Trigonal SiBiTe3 from first principles

The starting structure is a calculated one, made by putting other elements into a structure from the Materials Project or the Crystallography Open Database and relaxing it with the learned potential PET-OMat.

We optimised the atoms and lattice with plane-wave r2SCAN+D3(BJ) in VASP, keeping the symmetry. For comparison we relaxed it with the hybrid HSE06+D3(BJ) (VASP) and rev-vdW-DF2 (Quantum ESPRESSO).

Computing times, on virtual CPUs of a shared Intel Xeon server
Method | k-points | One run
r2SCAN+D3(BJ) (VASP) | 4×4×4 | not given
r2SCAN+D3(BJ) (GPAW) | 4×4×4 | 3.9 min on 8 CPUs
rev-vdW-DF2 (Quantum ESPRESSO) | 4×4×4 | not given
r2SCAN (GPAW) | 4×4×4 | 4.9 min on 4 CPUs
B1WC (VASP) | 2×2×2 | not given
HSE06+D3(BJ) (VASP) | 2×2×2 | not given
One run is the wall time to compute the 10-atom cell from scratch, at fixed geometry with those k-points, plus any analysis of its bands, orbitals and charges, which differs between methods. Semilocal runs correct the energies, forces and stresses of HSE06+D3(BJ) (VASP) for a coarse k-mesh, and a single run's time leaves them out.

Spin-orbit coupling is left out of the properties listed below, though the crystal holds Bi and Te. HSE06+D3(BJ) (VASP): In tests on layered crystals, this functional made a layer's own lattice about 1% too small, and put the layers about 3% too close. The HSE06+D3(BJ) k-mesh is coarse, which can put its gap about 0.05 eV off.

The crystal is trigonal (P-31m). Its primitive cell in POSCAR format:
SiBiTe3
1.0
7.2909 0 0
-3.6455 6.3141 0
0 0 7.3118
Si Te Bi
2 6 2
Direct
0 0 0.158
0 0 0.842
0.3262 0 0.2721
0.6738 0 0.7279
0 0.3262 0.2721
0 0.6738 0.7279
0.6738 0.6738 0.2721
0.3262 0.3262 0.7279
0.3333 0.6667 0
0.6667 0.3333 0

At 0 K, rev-vdW-DF2 finds no imaginary vibration at the zone centre.

Method | Band gap (eV) | Formation energy (eV/atom) | Volume per atom (Å³) | Bulk modulus (GPa)
r2SCAN+D3(BJ) | 0.97 | −0.217 | 33.66 | 23
HSE06+D3(BJ) | 0.84 | −0.198 | 30.92 | n/a
rev-vdW-DF2 | 0.63 | −0.176 | 33.61 | 22

In r2SCAN+D3(BJ) the gap is indirect; the valence edge is mainly Te p. The hybrid B1WC in the program VASP disagrees on the band gap, giving 1.37 eV. Local-orbital PBEsol+D3 in the program SIESTA disagrees on the band gap, giving 0.24 eV.